Relaxed structures: CaY2HfP4

In CaY2HfP4, a fraction x of the Hf atoms was replaced by Ti. Every composition used one cell of 16 atoms with 2 of these sites, and the atoms and the lattice relaxed.

CaY2HfP4 (P2/m), relaxed in r2SCAN (VASP):
{"group": "P2/m", "cell": {"a": 6.788, "b": 3.937, "c": 6.877, "beta": 109.02}, "sites": [["Ca", "1a", 0, 0, 0], ["Hf", "1f", 0, 0.5, 0.5], ["P", "2m", 0.236, 0, 0.7334], ["P", "2n", 0.2449, 0.5, 0.2639], ["Y", "1e", 0.5, 0.5, 0], ["Y", "1g", 0.5, 0, 0.5]]}

CaY2HfP4 (P2/m), relaxed in PBEsol (VASP):
{"group": "P2/m", "cell": {"a": 6.701, "b": 3.884, "c": 6.794, "beta": 109.07}, "sites": [["Ca", "1a", 0, 0, 0], ["Hf", "1f", 0, 0.5, 0.5], ["P", "2m", 0.2366, 0, 0.7346], ["P", "2n", 0.2447, 0.5, 0.2625], ["Y", "1e", 0.5, 0.5, 0], ["Y", "1g", 0.5, 0, 0.5]]}

CaY2HfP4 (P2/m), relaxed in GAM (VASP):
{"group": "P2/m", "cell": {"a": 6.759, "b": 3.921, "c": 6.854, "beta": 108.96}, "sites": [["Ca", "1a", 0, 0, 0], ["Hf", "1f", 0, 0.5, 0.5], ["P", "2m", 0.236, 0, 0.7333], ["P", "2n", 0.2446, 0.5, 0.2644], ["Y", "1e", 0.5, 0.5, 0], ["Y", "1g", 0.5, 0, 0.5]]}

Ca2Y4HfTiP8 (C2/m), relaxed in PBEsol (VASP):
{"group": "C2/m", "cell": {"a": 13.313, "b": 7.73, "c": 7.789, "beta": 124.83}, "sites": [["Ca", "4e", 0.25, 0.25, 0], ["Hf", "2d", 0, 0.5, 0.5], ["P", "4i", 0.2362, 0, 0.733], ["P", "4i", 0.2413, 0.5, 0.738], ["P", "8j", 0.0008, 0.2464, 0.2687], ["Ti", "2c", 0, 0, 0.5], ["Y", "2a", 0, 0, 0], ["Y", "2b", 0, 0.5, 0], ["Y", "4f", 0.25, 0.25, 0.5]]}

Ca2Y4HfTiP8 (C2/m), relaxed in GAM (VASP):
{"group": "C2/m", "cell": {"a": 13.434, "b": 7.815, "c": 7.871, "beta": 124.87}, "sites": [["Ca", "4e", 0.25, 0.25, 0], ["Hf", "2c", 0, 0, 0.5], ["P", "4i", 0.2355, 0.5, 0.7314], ["P", "4i", 0.2403, 0, 0.736], ["P", "8j", 0.0012, 0.2521, 0.2688], ["Ti", "2d", 0, 0.5, 0.5], ["Y", "2a", 0, 0, 0], ["Y", "2b", 0, 0.5, 0], ["Y", "4f", 0.25, 0.25, 0.5]]}

CaY2TiP4 (P2/m), relaxed in PBEsol (VASP):
{"group": "P2/m", "cell": {"a": 6.605, "b": 3.846, "c": 6.732, "beta": 109.05}, "sites": [["Ca", "1a", 0, 0, 0], ["P", "2m", 0.2287, 0, 0.7274], ["P", "2n", 0.239, 0.5, 0.2665], ["Ti", "1f", 0, 0.5, 0.5], ["Y", "1e", 0.5, 0.5, 0], ["Y", "1g", 0.5, 0, 0.5]]}

CaY2TiP4 (P2/m), relaxed in GAM (VASP):
{"group": "P2/m", "cell": {"a": 6.669, "b": 3.892, "c": 6.797, "beta": 108.95}, "sites": [["Ca", "1a", 0, 0, 0], ["P", "2m", 0.2305, 0, 0.7283], ["P", "2n", 0.2395, 0.5, 0.2681], ["Ti", "1f", 0, 0.5, 0.5], ["Y", "1e", 0.5, 0.5, 0], ["Y", "1g", 0.5, 0, 0.5]]}
